Crystal record: Y4Ta2O11 (P-1)

This crystal was modelled from Bi4Ta2O11 (P-1) by replacing Bi by Y.

r2SCAN: meta-GGA DFT (VASP), gave the structure
HSE06: hybrid DFT (VASP), at the r2SCAN geometry
SevenNet-0: machine-learned potential, relaxed for itself

Computing times, on virtual CPUs of a shared Intel Xeon server
Method | k-points | One run
r2SCAN (VASP) | 3×3×2 | 6.3 min on 6 CPUs
M05 (VASP) | 2×2×1 | 30 min on 12 CPUs
HSE06 (VASP) | 2×2×1 | 9.8 min on 12 CPUs
SevenNet-0 | n/a | under 1 s on 1 CPU
One run is the wall time to compute the 34-atom cell from scratch, at fixed geometry with those k-points, plus any analysis of its bands, orbitals and charges, which differs between methods.

An atom moved by 1.0 Å as the cell relaxed, so its bonds may not be those that it was built with. The cell's proportions changed by 22% as it relaxed. The last r2SCAN run on this cell left a force of 0.09 eV/Å, so it isn't at rest in the electronic state that this run found.

Triclinic, P-1 (No. 2), with a = 6.352 Å, b = 7.375 Å, c = 9.151 Å, α = 90.0°, β = 90.9°, γ = 90.1°
O 2i (0.082, 0.877, 0.093), 2i (0.070, 0.373, 0.109), 2i (0.870, 0.145, 0.411), 2i (0.140, 0.397, 0.598), 2i (0.266, 0.644, 0.282), 2i (0.270, 0.103, 0.291), 2i (0.288, 0.118, 0.765), 2i (0.585, 0.167, 0.119), 2i (0.602, 0.599, 0.111), 2i (0.515, 0.384, 0.362), 2i (0.489, 0.141, 0.556)
Ta 2i (0.577, 0.103, 0.332), 2i (0.425, 0.361, 0.684)
Y 2i (0.048, 0.875, 0.333), 2i (0.125, 0.374, 0.347), 2i (0.239, 0.127, 0.017), 2i (0.239, 0.627, 0.021)

Property | r2SCAN | HSE06 | SevenNet-0
Band gap (eV) | 4.32 | 5.42 | n/a
Formation energy (eV/atom) | −3.700 | n/a | −3.364
Volume per atom (Å³) | 12.61 | n/a | 12.94
Bulk modulus (GPa) | n/a | n/a | 165

In r2SCAN the gap is indirect; the valence edge is mainly O p; the conduction edge is mainly Ta d.

At 0 K, SevenNet-0 finds no imaginary vibration in a supercell of 68 atoms.